Crystal record: Ga7Sb6As (R3m)

This crystal was modelled from Ga7P6As (R3m; itself made from GaP by substitution) by replacing P by Sb.

Method
Structure relaxed by PBE in the program VASP. Relaxed separately: the machine-learned potential PET-OMAD-S.

Computing times, on virtual CPUs of a shared server
Method | k-points | One run
PBE (VASP) | 8×8×8 | 3.8 min on 16 CPUs
MS2 (VASP) | 8×8×8 | 25 min on 16 CPUs
PET-OMAD-S | n/a | under 1 s on 1 CPU
One run is the wall time to compute the 14-atom cell from scratch, at fixed geometry with those k-points, plus any analysis of its bands, orbitals and charges, which differs between methods.

The density of states is a broadened average over interpolated bands, and can be 20% or more from the value at the Fermi level itself.

Structure
{"space_group": "R3m (No. 160, hexagonal axes)", "abc_angstrom": [4.354, 4.354, 74.562], "angles": [90, 90, 120], "sites": [["Sb", "3a", 0, 0, 0.9639], ["Sb", "3a", 0, 0, 0.2489], ["Sb", "3a", 0, 0, 0.534], ["Sb", "3a", 0, 0, 0.1089], ["Sb", "3a", 0, 0, 0.3939], ["Sb", "3a", 0, 0, 0.6789], ["Ga", "3a", 0, 0, 0], ["Ga", "3a", 0, 0, 0.285], ["Ga", "3a", 0, 0, 0.5699], ["Ga", "3a", 0, 0, 0.855], ["Ga", "3a", 0, 0, 0.1451], ["Ga", "3a", 0, 0, 0.43], ["Ga", "3a", 0, 0, 0.715], ["As", "3a", 0, 0, 0.8215]]}

Stability
At 0 K, PET-OMAD-S finds no imaginary vibration in a supercell of 56 atoms.

Properties
Formation energy (eV/atom): PBE gives −0.175, PET-OMAD-S gives −0.139
Volume per atom (Å³): PBE gives 29.14, PET-OMAD-S gives 27.67
Bulk modulus (GPa): PET-OMAD-S gives 50
Density of states within 0.4 eV of E_F (states/eV per atom): PBE gives 0.05

It has no band gap in PBE.